Relaxed structures: InGa2BAs4

Biaxial strain was applied to InGa2BAs4 in the (0001) plane. Positive strain is tensile. Indices refer to the conventional cell of the ordered crystal (R3m). The atoms and the rest of the lattice relaxed, so that the only stress is the imposed one.

InGa2BAs4 (R3m), relaxed in HISS:
{"group": "R3m", "cell": {"a": 3.913, "c": 38.851}, "sites": [["As", "3a", 0, 0, 0.198], ["As", "3a", 0, 0, 0.4362], ["As", "3a", 0, 0, 0.6849], ["As", "3a", 0, 0, 0.9336], ["B", "3a", 0, 0, 0.2507], ["Ga", "3a", 0, 0, 0.7474], ["Ga", "3a", 0, 0, 0.9963], ["In", "3a", 0, 0, 0.5029]]}

InGa2BAs4 (R3m), -0.8% biaxial strain in the (0001) plane, relaxed in r2SCAN:
{"group": "R3m", "cell": {"a": 3.908, "c": 39.216}, "sites": [["As", "3a", 0, 0, 0.1985], ["As", "3a", 0, 0, 0.436], ["As", "3a", 0, 0, 0.685], ["As", "3a", 0, 0, 0.9337], ["B", "3a", 0, 0, 0.2509], ["Ga", "3a", 0, 0, 0.7471], ["Ga", "3a", 0, 0, 0.9961], ["In", "3a", 0, 0, 0.5026]]}

InGa2BAs4 (R3m), -0.8% biaxial strain in the (0001) plane, relaxed in PBEsol:
{"group": "R3m", "cell": {"a": 3.891, "c": 39.169}, "sites": [["As", "3a", 0, 0, 0.0666], ["As", "3a", 0, 0, 0.315], ["As", "3a", 0, 0, 0.5638], ["As", "3a", 0, 0, 0.8012], ["B", "3a", 0, 0, 0.7489], ["Ga", "3a", 0, 0, 0.0041], ["Ga", "3a", 0, 0, 0.2529], ["In", "3a", 0, 0, 0.4975]]}

InGa2BAs4 (R3m), -0.8% biaxial strain in the (0001) plane, relaxed in HISS:
{"group": "R3m", "cell": {"a": 3.882, "c": 38.982}, "sites": [["As", "3a", 0, 0, 0.1983], ["As", "3a", 0, 0, 0.4363], ["As", "3a", 0, 0, 0.685], ["As", "3a", 0, 0, 0.9336], ["B", "3a", 0, 0, 0.2507], ["Ga", "3a", 0, 0, 0.7473], ["Ga", "3a", 0, 0, 0.9961], ["In", "3a", 0, 0, 0.5027]]}

InGa2BAs4 (R3m), -0.8% biaxial strain in the (0001) plane, relaxed in HSE06:
{"group": "R3m", "cell": {"a": 3.907, "c": 39.259}, "sites": [["As", "3a", 0, 0, 0.1985], ["As", "3a", 0, 0, 0.4363], ["As", "3a", 0, 0, 0.685], ["As", "3a", 0, 0, 0.9334], ["B", "3a", 0, 0, 0.2507], ["Ga", "3a", 0, 0, 0.7472], ["Ga", "3a", 0, 0, 0.996], ["In", "3a", 0, 0, 0.5028]]}

InGa2BAs4 (R3m), -1.6% biaxial strain in the (0001) plane, relaxed in r2SCAN:
{"group": "R3m", "cell": {"a": 3.877, "c": 39.355}, "sites": [["As", "3a", 0, 0, 0.1988], ["As", "3a", 0, 0, 0.4362], ["As", "3a", 0, 0, 0.6851], ["As", "3a", 0, 0, 0.9338], ["B", "3a", 0, 0, 0.251], ["Ga", "3a", 0, 0, 0.7469], ["Ga", "3a", 0, 0, 0.9959], ["In", "3a", 0, 0, 0.5024]]}

InGa2BAs4 (R3m), -1.6% biaxial strain in the (0001) plane, relaxed in PBEsol:
{"group": "R3m", "cell": {"a": 3.859, "c": 39.319}, "sites": [["As", "3a", 0, 0, 0.0665], ["As", "3a", 0, 0, 0.3149], ["As", "3a", 0, 0, 0.5636], ["As", "3a", 0, 0, 0.801], ["B", "3a", 0, 0, 0.7489], ["Ga", "3a", 0, 0, 0.0043], ["Ga", "3a", 0, 0, 0.2531], ["In", "3a", 0, 0, 0.4977]]}

InGa2BAs4 (R3m), -1.6% biaxial strain in the (0001) plane, relaxed in HISS:
{"group": "R3m", "cell": {"a": 3.85, "c": 39.117}, "sites": [["As", "3a", 0, 0, 0.0664], ["As", "3a", 0, 0, 0.3148], ["As", "3a", 0, 0, 0.5636], ["As", "3a", 0, 0, 0.8015], ["B", "3a", 0, 0, 0.7492], ["Ga", "3a", 0, 0, 0.0041], ["Ga", "3a", 0, 0, 0.2529], ["In", "3a", 0, 0, 0.4975]]}

InGa2BAs4 (R3m), -1.6% biaxial strain in the (0001) plane, relaxed in HSE06:
{"group": "R3m", "cell": {"a": 3.876, "c": 39.397}, "sites": [["As", "3a", 0, 0, 0.0665], ["As", "3a", 0, 0, 0.3149], ["As", "3a", 0, 0, 0.5635], ["As", "3a", 0, 0, 0.8013], ["B", "3a", 0, 0, 0.7492], ["Ga", "3a", 0, 0, 0.0042], ["Ga", "3a", 0, 0, 0.2529], ["In", "3a", 0, 0, 0.4974]]}

InGa2BAs4 (R3m), -2.4% biaxial strain in the (0001) plane, relaxed in r2SCAN:
{"group": "R3m", "cell": {"a": 3.845, "c": 39.496}, "sites": [["As", "3a", 0, 0, 0.0662], ["As", "3a", 0, 0, 0.3148], ["As", "3a", 0, 0, 0.5637], ["As", "3a", 0, 0, 0.801], ["B", "3a", 0, 0, 0.749], ["Ga", "3a", 0, 0, 0.0043], ["Ga", "3a", 0, 0, 0.2532], ["In", "3a", 0, 0, 0.4978]]}

InGa2BAs4 (R3m), -2.4% biaxial strain in the (0001) plane, relaxed in PBEsol:
{"group": "R3m", "cell": {"a": 3.828, "c": 39.472}, "sites": [["As", "3a", 0, 0, 0.1993], ["As", "3a", 0, 0, 0.4365], ["As", "3a", 0, 0, 0.6852], ["As", "3a", 0, 0, 0.9335], ["B", "3a", 0, 0, 0.2512], ["Ga", "3a", 0, 0, 0.7467], ["Ga", "3a", 0, 0, 0.9954], ["In", "3a", 0, 0, 0.5021]]}

InGa2BAs4 (R3m), -2.4% biaxial strain in the (0001) plane, relaxed in HISS:
{"group": "R3m", "cell": {"a": 3.819, "c": 39.256}, "sites": [["As", "3a", 0, 0, 0.0664], ["As", "3a", 0, 0, 0.3147], ["As", "3a", 0, 0, 0.5635], ["As", "3a", 0, 0, 0.8012], ["B", "3a", 0, 0, 0.7491], ["Ga", "3a", 0, 0, 0.0043], ["Ga", "3a", 0, 0, 0.2531], ["In", "3a", 0, 0, 0.4977]]}

InGa2BAs4 (R3m), -2.4% biaxial strain in the (0001) plane, relaxed in HSE06:
{"group": "R3m", "cell": {"a": 3.844, "c": 39.538}, "sites": [["As", "3a", 0, 0, 0.1989], ["As", "3a", 0, 0, 0.4366], ["As", "3a", 0, 0, 0.6853], ["As", "3a", 0, 0, 0.9335], ["B", "3a", 0, 0, 0.2509], ["Ga", "3a", 0, 0, 0.7469], ["Ga", "3a", 0, 0, 0.9956], ["In", "3a", 0, 0, 0.5024]]}

InGa2BAs4 (R3m), -2.4% biaxial strain in the (0001) plane, other dimensions held, relaxed in r2SCAN:
{"group": "R3m", "cell": {"a": 3.845, "c": 39.081}, "sites": [["As", "3a", 0, 0, 0.0662], ["As", "3a", 0, 0, 0.3149], ["As", "3a", 0, 0, 0.5639], ["As", "3a", 0, 0, 0.8011], ["B", "3a", 0, 0, 0.7488], ["Ga", "3a", 0, 0, 0.0041], ["Ga", "3a", 0, 0, 0.2531], ["In", "3a", 0, 0, 0.4978]]}

InGa2BAs4 (R3m), -2.4% biaxial strain in the (0001) plane, other dimensions held, relaxed in PBEsol:
{"group": "R3m", "cell": {"a": 3.828, "c": 39.023}, "sites": [["As", "3a", 0, 0, 0.1992], ["As", "3a", 0, 0, 0.4363], ["As", "3a", 0, 0, 0.6851], ["As", "3a", 0, 0, 0.9335], ["B", "3a", 0, 0, 0.2514], ["Ga", "3a", 0, 0, 0.7468], ["Ga", "3a", 0, 0, 0.9956], ["In", "3a", 0, 0, 0.5022]]}

InGa2BAs4 (R3m), -2.4% biaxial strain in the (0001) plane, other dimensions held, relaxed in HISS:
{"group": "R3m", "cell": {"a": 3.819, "c": 38.849}, "sites": [["As", "3a", 0, 0, 0.0664], ["As", "3a", 0, 0, 0.3148], ["As", "3a", 0, 0, 0.5636], ["As", "3a", 0, 0, 0.8014], ["B", "3a", 0, 0, 0.749], ["Ga", "3a", 0, 0, 0.0042], ["Ga", "3a", 0, 0, 0.253], ["In", "3a", 0, 0, 0.4976]]}

InGa2BAs4 (R3m), -2.4% biaxial strain in the (0001) plane, other dimensions held, relaxed in HSE06:
{"group": "R3m", "cell": {"a": 3.844, "c": 39.122}, "sites": [["As", "3a", 0, 0, 0.1988], ["As", "3a", 0, 0, 0.4365], ["As", "3a", 0, 0, 0.6851], ["As", "3a", 0, 0, 0.9335], ["B", "3a", 0, 0, 0.251], ["Ga", "3a", 0, 0, 0.747], ["Ga", "3a", 0, 0, 0.9957], ["In", "3a", 0, 0, 0.5024]]}
